Relaxed structures: RuSe4

In RuSe4, every Ru atom was replaced by Fe or Os. Each began in the structure of RuSe4, and the atoms and the lattice relaxed within its symmetry.

RuSe4 (C2/m), relaxed in r2SCAN (VASP):
{"group": "C2/m", "cell": {"a": 11.829, "b": 3.799, "c": 4.945, "beta": 102.65}, "sites": [["Ru", "2d", 0, 0.5, 0.5], ["Se", "4i", 0.0619, 0, 0.8329], ["Se", "4i", 0.1873, 0.5, 0.3758]]}

RuSe4 (C2/m), relaxed in PBEsol (GPAW):
{"group": "C2/m", "cell": {"a": 11.656, "b": 3.789, "c": 4.79, "beta": 104.2}, "sites": [["Ru", "2d", 0, 0.5, 0.5], ["Se", "4i", 0.0663, 0, 0.8372], ["Se", "4i", 0.1864, 0.5, 0.3646]]}

FeSe4 (C2/m), relaxed in PBEsol (GPAW):
{"group": "C2/m", "cell": {"a": 11.411, "b": 3.636, "c": 4.784, "beta": 103.11}, "sites": [["Fe", "2d", 0, 0.5, 0.5], ["Se", "4i", 0.064, 0, 0.822], ["Se", "4i", 0.1804, 0.5, 0.3643]]}

OsSe4 (C2/m), relaxed in r2SCAN (VASP):
{"group": "C2/m", "cell": {"a": 11.857, "b": 3.836, "c": 4.954, "beta": 102.08}, "sites": [["Os", "2d", 0, 0.5, 0.5], ["Se", "4i", 0.0612, 0, 0.8274], ["Se", "4i", 0.187, 0.5, 0.3763]]}

OsSe4 (C2/m), relaxed in PBEsol (GPAW):
{"group": "C2/m", "cell": {"a": 11.692, "b": 3.823, "c": 4.826, "beta": 103.72}, "sites": [["Os", "2d", 0, 0.5, 0.5], ["Se", "4i", 0.0651, 0, 0.8316], ["Se", "4i", 0.1861, 0.5, 0.3675]]}

FeSe4 (C2/m), held on the lattice of RuSe4, relaxed in r2SCAN (VASP):
{"group": "C2/m", "cell": {"a": 11.829, "b": 3.799, "c": 4.945, "beta": 102.62}, "sites": [["Fe", "2d", 0, 0.5, 0.5], ["Se", "4i", 0.0553, 0, 0.8162], ["Se", "4i", 0.1821, 0.5, 0.3833]]}

FeSe4 (C2/m), held on the lattice of RuSe4, relaxed in PBEsol (GPAW):
{"group": "C2/m", "cell": {"a": 11.657, "b": 3.789, "c": 4.79, "beta": 104.19}, "sites": [["Fe", "2d", 0, 0.5, 0.5], ["Se", "4i", 0.0599, 0, 0.818], ["Se", "4i", 0.1801, 0.5, 0.3735]]}
